Relaxed structures: PtAl2

In PtAl2, one Pt atom in 16 was replaced by Er or Lu. All runs used one cell of 48 atoms, in which the atoms and the lattice relaxed.

Lu substituting for Pt in PtAl2 (Fm-3m), 1 in 16, relaxed in r2SCAN:
{"group": "R3m", "cell": {"a": 16.869, "c": 10.097}, "sites": [["Al", "3a", 0, 0, 0.2179], ["Al", "3a", 0, 0, 0.5123], ["Al", "9b", 0.0018, 0.5009, 0.2653], ["Al", "9b", 0.0872, 0.1744, 0.4249], ["Al", "9b", 0.0945, 0.189, 0.9303], ["Al", "9b", 0.1676, 0.0838, 0.0849], ["Al", "9b", 0.1703, 0.3406, 0.0925], ["Al", "9b", 0.1732, 0.0866, 0.5989], ["Al", "18c", 0.0843, 0.4161, 0.4245], ["Al", "18c", 0.0854, 0.4183, 0.9277], ["Lu", "3a", 0, 0, 0.8356], ["Pt", "9b", 0.0005, 0.5002, 0.0104], ["Pt", "9b", 0.0814, 0.1628, 0.6788], ["Pt", "9b", 0.1569, 0.0784, 0.3413], ["Pt", "18c", 0.0807, 0.4139, 0.6774]]}

Lu substituting for Pt in PtAl2 (Fm-3m), 1 in 16, relaxed in PBEsol:
{"group": "R3m", "cell": {"a": 16.849, "c": 10.069}, "sites": [["Al", "3a", 0, 0, 0.4881], ["Al", "3a", 0, 0, 0.7848], ["Al", "9b", 0.0074, 0.5037, 0.242], ["Al", "9b", 0.0834, 0.1669, 0.9175], ["Al", "9b", 0.0866, 0.1731, 0.4016], ["Al", "9b", 0.1677, 0.3353, 0.0683], ["Al", "9b", 0.1745, 0.0873, 0.5757], ["Al", "9b", 0.1874, 0.0937, 0.0693], ["Al", "18c", 0.0006, 0.2482, 0.7394], ["Al", "18c", 0.0015, 0.2504, 0.2427], ["Lu", "3a", 0, 0, 0.1666], ["Pt", "9b", 0.0782, 0.1564, 0.6596], ["Pt", "9b", 0.1624, 0.0812, 0.3218], ["Pt", "9b", 0.1669, 0.3338, 0.3236], ["Pt", "18c", 0.0001, 0.2529, 0.9897]]}

Lu substituting for Pt in PtAl2 (Fm-3m), 1 in 16, relaxed in r2SCAN+SOC:
{"group": "R3m", "cell": {"a": 16.848, "c": 10.086}, "sites": [["Al", "3a", 0, 0, 0.4879], ["Al", "3a", 0, 0, 0.7812], ["Al", "9b", 0.0071, 0.5036, 0.2412], ["Al", "9b", 0.0841, 0.1681, 0.9148], ["Al", "9b", 0.0867, 0.1734, 0.4018], ["Al", "9b", 0.1675, 0.335, 0.0688], ["Al", "9b", 0.1744, 0.0872, 0.576], ["Al", "9b", 0.1896, 0.0948, 0.0712], ["Al", "18c", 0.0005, 0.2486, 0.7394], ["Al", "18c", 0.0016, 0.2507, 0.2429], ["Lu", "3a", 0, 0, 0.1664], ["Pt", "9b", 0.0785, 0.1571, 0.659], ["Pt", "9b", 0.1627, 0.0814, 0.3221], ["Pt", "9b", 0.167, 0.3339, 0.3234], ["Pt", "18c", 0.0002, 0.2526, 0.9898]]}

Lu substituting for Pt in PtAl2 (Fm-3m), 1 in 16, relaxed in HSE06:
{"group": "R3m", "cell": {"a": 16.871, "c": 10.104}, "sites": [["Al", "3a", 0, 0, 0.4881], ["Al", "3a", 0, 0, 0.7854], ["Al", "9b", 0.0078, 0.5039, 0.2412], ["Al", "9b", 0.0844, 0.1689, 0.9145], ["Al", "9b", 0.0868, 0.1735, 0.4016], ["Al", "9b", 0.1676, 0.3351, 0.0685], ["Al", "9b", 0.1748, 0.0874, 0.5751], ["Al", "9b", 0.1911, 0.0955, 0.0715], ["Al", "18c", 0.0007, 0.2485, 0.7396], ["Al", "18c", 0.0018, 0.2508, 0.2431], ["Lu", "3a", 0, 0, 0.1638], ["Pt", "9b", 0.078, 0.1559, 0.6589], ["Pt", "9b", 0.1625, 0.0813, 0.3218], ["Pt", "9b", 0.167, 0.334, 0.3235], ["Pt", "18c", 0.0002, 0.2527, 0.9899]]}
